Dy2Fe3Ni9As7 (P-6)

The starting structure is that of Gd2Cu9Mn3P7 (P-6), with Gd replaced by Dy, Mn replaced by Fe, P replaced by As, and Cu replaced by Ni.

Method
VASP relaxed the atoms and the lattice in PBE, with PBE PAW potentials (Fe_pv, Ni_pv, As, Dy_3), a 520 eV cutoff, Gaussian smearing of 0.1 eV and 3×3×7 k-points along the computed cell's own vectors. The spins are collinear and spin–orbit coupling is left out, so no moment has an orbital part. An atom's moment is the part within a sphere round it, so the atoms' moments needn't add up to the cell's. In a test, such moments on V to Ni lay typically 0.2 to 0.4 μB from measured ordered moments. In a test, a search of spin orders like the one below ended with antiparallel spins for three in four known antiferromagnets, and with parallel ones for seven in eight ferromagnets.

Computing times, on virtual CPUs of a shared Intel Xeon server
Method | k-points | Work | Runs | Total CPU time
PBE (VASP) | 3×3×7 | 1 cell of 21 atoms, relaxed | 9 | 6 h
A total includes any relaxation, mostly from another method's geometry, and further runs for band edges, spin states, other properties or references, whose cells and meshes can differ.

The 4f electrons of Dy are frozen in the core, as in Dy³⁺, so no computed moment includes theirs. By Hund's rules the free ion has 10 μB, from spin and orbit together, and a crystal's field can lower that. The PBE formation energy is against the pure elements, each relaxed by the same method, and has no fitted corrections. In a test on known compounds, such values lay typically 0.05 eV per atom from measured enthalpies, and over 0.18 in one case of ten. It doesn't show whether the crystal is stable against other compounds.

Structure
The crystal is hexagonal (P-6). Its 21-atom cell in fractional coordinates:
a, b, c = 9.404, 9.404, 3.815 Å; α, β, γ = 90°, 90°, 120°
Fe 0.8792 0.4305 0.5
Fe 0.5512 0.1208 0.5
Fe 0.5695 0.4488 0.5
Ni 0.1022 0.3914 0
Ni 0.2892 0.8978 0
Ni 0.6086 0.7108 0
Ni 0.8213 0.6149 0
Ni 0.7936 0.1787 0
Ni 0.3851 0.2064 0
Ni 0.0463 0.7626 0.5
Ni 0.7163 0.9537 0.5
Ni 0.2374 0.2837 0.5
As 0.0733 0.6233 0
As 0.55 0.9267 0
As 0.3767 0.45 0
As 0.7787 0.7403 0.5
As 0.9616 0.2213 0.5
As 0.2597 0.0384 0.5
As 0.6667 0.3333 0
Dy 0 0 0
Dy 0.3333 0.6667 0.5

Spin moments in μB, without the 4f electrons of Dy, in the same order of atoms:
PBE: 2.44 2.43 −2.40 0.07 0.07 −0.08 −0.06 0.09 0.07 −0.07 0.01 0.10 −0.01 −0.01 0.01 0.00 0.00 −0.01 0.00 0.02 0.00

Results
Property | Method and value
Net spin moment of the 21-atom cell, without the 4f electrons of Dy | PBE gives 2.65 μB
Formation energy | PBE gives −0.505 eV/atom
Volume | PBE gives 13.91 Å³ per atom

In PBE the state given has antiparallel spins that don't cancel, and no gap or one of under 0.1 eV. Its spins started with sizes of 3 μB on Fe. The crystal was first relaxed from a start with parallel spins, and one other pattern of signs was then tried at that geometry. That lay 4 meV per atom of Fe below the first state, so it was relaxed in its turn and is the one given. The first had parallel spins, with a net moment of 6.62 μB for this cell. So small a difference leaves the true order open. The relaxation kept the symmetry of the atoms and their starting spins. Any distortions of under 0.02 Å were then averaged out.